Relaxed structures: WGe2

In strained WGe2, one W atom in 9 was replaced by Ti, Hf or Ta. All runs used one cell of 27 atoms, in which the atoms and the lattice normal to the strained plane relaxed.

WGe2 (Immm), under +0.8% of biaxial strain in the (100) plane, relaxed in PBE:
{"group": "Immm", "cell": {"a": 3.326, "b": 3.37, "c": 8.357}, "sites": [["Ge", "4i", 0, 0, 0.3379], ["W", "2a", 0, 0, 0]]}

Ti substituting for W in WGe2 (Immm), under +0.8% of biaxial strain in the (100) plane, 1 in 9, relaxed in PBE:
{"group": "Immm", "cell": {"a": 8.357, "b": 9.99, "c": 10.109}, "sites": [["Ge", "4e", 0.1628, 0.5, 0.5], ["Ge", "8m", 0.1624, 0.5, 0.1674], ["Ge", "8n", 0.1623, 0.1674, 0.5], ["Ge", "16o", 0.1616, 0.1673, 0.1675], ["Ti", "2a", 0, 0, 0], ["W", "4g", 0, 0.3344, 0], ["W", "4i", 0, 0, 0.3344], ["W", "8l", 0, 0.3328, 0.3328]]}

Hf substituting for W in WGe2 (Immm), under +0.8% of biaxial strain in the (100) plane, 1 in 9, relaxed in PBE:
{"group": "Immm", "cell": {"a": 8.357, "b": 10.061, "c": 10.109}, "sites": [["Ge", "4e", 0.1604, 0.5, 0.5], ["Ge", "8m", 0.1623, 0.5, 0.1673], ["Ge", "8n", 0.1622, 0.1673, 0.5], ["Ge", "16o", 0.1632, 0.1698, 0.1699], ["Hf", "2a", 0, 0, 0], ["W", "4g", 0, 0.3346, 0], ["W", "4i", 0, 0, 0.3345], ["W", "8l", 0, 0.3325, 0.3326]]}

Ta substituting for W in WGe2 (Immm), under +0.8% of biaxial strain in the (100) plane, 1 in 9, relaxed in PBE:
{"group": "Immm", "cell": {"a": 8.357, "b": 10.009, "c": 10.109}, "sites": [["Ge", "4e", 0.1618, 0.5, 0.5], ["Ge", "8m", 0.1621, 0.5, 0.167], ["Ge", "8n", 0.1621, 0.1669, 0.5], ["Ge", "16o", 0.1624, 0.1677, 0.1678], ["Ta", "2a", 0, 0, 0], ["W", "4g", 0, 0.3343, 0], ["W", "4i", 0, 0, 0.3343], ["W", "8l", 0, 0.3328, 0.3327]]}
